Relaxed structures: CaAgGa4

Films of CaAgGa4 with (110) faces were cut to different thicknesses. Each has the bulk's composition, and bare surfaces. Indices refer to the conventional cell of the ordered crystal (C2/m). The in-plane lattice was held at the bulk's, and all atoms relaxed.

CaAgGa4 (C2/m), relaxed in PBEsol:
{"group": "C2/m", "cell": {"a": 9.927, "b": 6.011, "c": 8.01, "beta": 104.83}, "sites": [["Ag", "4i", 0.0664, 0.5, 0.7472], ["Ca", "4i", 0.2131, 0, 0.8172], ["Ga", "4g", 0, 0.2747, 0], ["Ga", "4i", 0.1686, 0, 0.1854], ["Ga", "8j", 0.1155, 0.2289, 0.4465]]}

The (110) surface of CaAgGa4 (C2/m), 5.1 Å film, relaxed in r2SCAN:
12
Lattice="8.1293 0.0785 0 -1.2768 5.6051 0 0 0 17.4175" pbc="T T F"
Ga 1.134 3.612 6.856
Ga 3.526 2.884 7.069
Ag 1.908 0.691 7.331
Ca 6.053 4.47 7.279
Ga -0.385 1.851 8.003
Ga 5.193 1.577 8.577
Ga 3 4.832 8.84
Ga 0.449 4.48 9.415
Ag 7.562 0.114 10.086
Ca 2.14 1.94 10.138
Ga 4.667 3.526 10.348
Ga 7.058 2.797 10.561

The (110) surface of CaAgGa4 (C2/m), 5.1 Å film, relaxed in PBEsol:
12
Lattice="8.0099 0.0325 0 -1.2903 5.657 0 0 0 17.4175" pbc="T T F"
Ga 1.093 3.715 6.887
Ga 3.464 2.879 7.126
Ca 5.991 4.444 7.277
Ag 1.951 0.666 7.399
Ga -0.344 1.848 7.899
Ga 5.145 1.542 8.574
Ga 2.891 4.871 8.844
Ga 0.37 4.533 9.518
Ag 7.375 0.09 10.019
Ca 2.045 1.97 10.14
Ga 4.572 3.535 10.291
Ga 6.943 2.698 10.531

The (110) surface of CaAgGa4 (C2/m), 10.2 Å film, relaxed in r2SCAN:
24
Lattice="8.1293 0.0785 0 -1.2768 5.6051 0 0 0 22.5246" pbc="T T F"
Ag 1.21 0.87 6.687
Ga 2.836 2.914 6.982
Ga 0.445 3.99 7.137
Ga 7.124 1.986 7.487
Ca 5.556 4.626 7.903
Ga 4.631 1.527 8.147
Ga 2.532 4.727 8.793
Ca 1.645 1.341 9.691
Ga -0.031 3.932 9.844
Ga 6.577 1.91 10.093
Ga 4.293 3.203 10.411
Ag 6.101 5.16 11.064
Ag 2.123 4.415 11.461
Ga 5.208 0.767 12.114
Ga 2.924 2.06 12.432
Ga 0.126 5.565 12.681
Ca -0.274 2.551 12.834
Ga 5.693 4.848 13.732
Ga 4.87 2.443 14.378
Ca 2.668 4.949 14.622
Ga 2.377 1.984 15.037
Ga -0.35 5.506 15.388
Ga 6.665 1.056 15.543
Ag 0.161 3.021 15.838

The (110) surface of CaAgGa4 (C2/m), 10.2 Å film, relaxed in PBEsol:
24
Lattice="8.0099 0.0325 0 -1.2903 5.657 0 0 0 22.5246" pbc="T T F"
Ag 1.283 0.877 6.785
Ga 2.847 2.95 7.076
Ga 0.502 4.051 7.086
Ga 7.076 2 7.449
Ca 5.52 4.651 7.916
Ga 4.596 1.508 8.201
Ga 2.546 4.769 8.883
Ca 1.695 1.319 9.764
Ga -0.026 3.921 9.774
Ga 6.533 1.792 10.043
Ga 4.303 3.222 10.496
Ag 6.048 5.163 11.051
Ag 2.001 4.441 11.473
Ga 5.036 0.725 12.029
Ga 2.806 2.155 12.481
Ca -0.366 2.595 12.761
Ga 0.065 5.651 12.75
Ga 5.503 4.835 13.642
Ga 4.743 2.439 14.323
Ca 2.529 4.953 14.609
Ga 2.263 1.947 15.076
Ga 6.492 0.997 15.449
Ga -0.463 5.52 15.438
Ag 0.046 3.038 15.74

The (110) surface of CaAgGa4 (C2/m), 15.3 Å film, relaxed in r2SCAN:
36
Lattice="8.1293 0.0785 0 -1.2768 5.6051 0 0 0 27.6317" pbc="T T F"
Ag 2.127 1.385 6.94
Ga -0.314 2.36 7.204
Ga 5.178 1.883 7.533
Ga 1.059 4.472 7.506
Ca 6.185 5.041 7.619
Ga 3.386 3.611 7.936
Ga 5.013 0.085 9.516
Ga 7.036 1.876 9.651
Ca 2.025 1.333 9.894
Ga 0.173 3.931 9.955
Ga 4.735 3.007 10.265
Ag 6.118 5.218 10.924
Ag 2.41 4.191 11.415
Ga 4.634 1.009 12.085
Ga 0.163 5.367 12.431
Ca 7.403 2.482 12.739
Ga 2.36 2.101 12.957
Ga 4.89 4.735 13.255
Ga 4.642 2.401 14.377
Ga -0.957 4.956 14.674
Ca 2.13 4.654 14.892
Ga 1.24 1.69 15.201
Ga 6.176 0.521 15.547
Ag 7.122 2.945 16.217
Ag 3.415 1.917 16.708
Ga 4.798 4.129 17.367
Ca 0.655 0.119 17.738
Ga 1.23 3.126 17.677
Ga 2.497 5.259 17.981
Ga 5.797 1.445 18.116
Ga 6.147 3.524 19.696
Ca 3.348 2.095 20.012
Ga 0.345 2.585 20.126
Ga 4.355 5.253 20.099
Ga 1.718 4.697 20.428
Ag 0.554 0.067 20.692

The (110) surface of CaAgGa4 (C2/m), 15.3 Å film, relaxed in PBEsol:
36
Lattice="8.0099 0.0325 0 -1.2903 5.657 0 0 0 27.6317" pbc="T T F"
Ag 2.188 1.475 7.03
Ga -0.24 2.455 7.248
Ga 1.095 4.619 7.503
Ga 5.111 1.895 7.56
Ca 6.119 5.106 7.684
Ga 3.355 3.657 8.064
Ga 4.933 0.118 9.57
Ga 6.96 1.878 9.678
Ga 0.206 4.005 9.93
Ca 2.018 1.369 9.963
Ga 4.701 3.055 10.382
Ag 6.068 5.283 10.928
Ag 2.369 4.247 11.447
Ga 4.561 1.013 12.175
Ga 0.175 5.459 12.474
Ca 7.297 2.499 12.709
Ga 2.351 2.177 12.982
Ga 4.749 4.678 13.144
Ga 4.603 2.459 14.488
Ga -1.009 4.928 14.65
Ca 2.055 4.639 14.923
Ga 1.167 1.646 15.158
Ga 6.082 0.468 15.457
Ag 6.983 2.89 16.185
Ag 3.284 1.854 16.704
Ga 4.651 4.082 17.25
Ca 0.614 0.079 17.669
Ga 1.137 3.1 17.702
Ga 2.393 5.259 17.954
Ga 5.709 1.363 18.062
Ga 5.997 3.48 19.568
Ca 3.233 2.032 19.948
Ga 0.248 2.486 20.129
Ga 4.241 5.243 20.072
Ga 1.582 4.65 20.384
Ag -0.846 5.63 20.602
